Relaxed structures: CoPdB2

A uniaxial stress strained CoPdB2 along [010]. Positive strain is tensile. Indices refer to the conventional cell of the ordered crystal (P21/c). The atoms and the rest of the lattice relaxed, so that the only stress is the imposed one.

CoPdB2 (P21/c), relaxed in PBEsol:
{"group": "P2_1/c", "cell": {"a": 6.177, "b": 4.045, "c": 5.69, "beta": 90.24}, "sites": [["B", "4e", 0.1121, 0.6171, 0.9648], ["B", "4e", 0.3558, 0.1233, 0.5274], ["Co", "4e", 0.1172, 0.1249, 0.8204], ["Pd", "4e", 0.3675, 0.62, 0.6725]]}

CoPdB2 (P21/c), -2% uniaxial strain along [010], relaxed in PBEsol:
{"group": "P2_1/c", "cell": {"a": 6.178, "b": 3.964, "c": 5.793, "beta": 90.38}, "sites": [["B", "4e", 0.1109, 0.6214, 0.9635], ["B", "4e", 0.3567, 0.1226, 0.5219], ["Co", "4e", 0.1165, 0.1264, 0.8254], ["Pd", "4e", 0.3671, 0.6204, 0.671]]}

CoPdB2 (P21/c), -1% uniaxial strain along [010], relaxed in PBEsol:
{"group": "P2_1/c", "cell": {"a": 6.18, "b": 4.005, "c": 5.736, "beta": 90.23}, "sites": [["B", "4e", 0.1116, 0.6192, 0.9645], ["B", "4e", 0.3561, 0.1234, 0.525], ["Co", "4e", 0.1169, 0.1257, 0.8229], ["Pd", "4e", 0.3673, 0.6205, 0.6719]]}

CoPdB2 (P21/c), +1% uniaxial strain along [010], relaxed in PBEsol:
{"group": "P2_1/c", "cell": {"a": 6.168, "b": 4.086, "c": 5.654, "beta": 90.25}, "sites": [["B", "4e", 0.1126, 0.6151, 0.9653], ["B", "4e", 0.3561, 0.1235, 0.5293], ["Co", "4e", 0.1174, 0.1253, 0.8187], ["Pd", "4e", 0.3674, 0.6201, 0.673]]}

CoPdB2 (P21/c), +2% uniaxial strain along [010], relaxed in PBEsol:
{"group": "P2_1/c", "cell": {"a": 6.157, "b": 4.126, "c": 5.622, "beta": 90.27}, "sites": [["B", "4e", 0.1133, 0.6129, 0.9659], ["B", "4e", 0.3565, 0.1237, 0.5307], ["Co", "4e", 0.1174, 0.1262, 0.8173], ["Pd", "4e", 0.3674, 0.6203, 0.6735]]}

CoPdB2 (P21/c), +2% uniaxial strain along [010], other dimensions held, relaxed in PBEsol:
{"group": "P2_1/c", "cell": {"a": 6.177, "b": 4.126, "c": 5.69, "beta": 90.25}, "sites": [["B", "4e", 0.1133, 0.6128, 0.9657], ["B", "4e", 0.3568, 0.1233, 0.5292], ["Co", "4e", 0.1174, 0.1268, 0.8178], ["Pd", "4e", 0.3673, 0.6204, 0.6727]]}
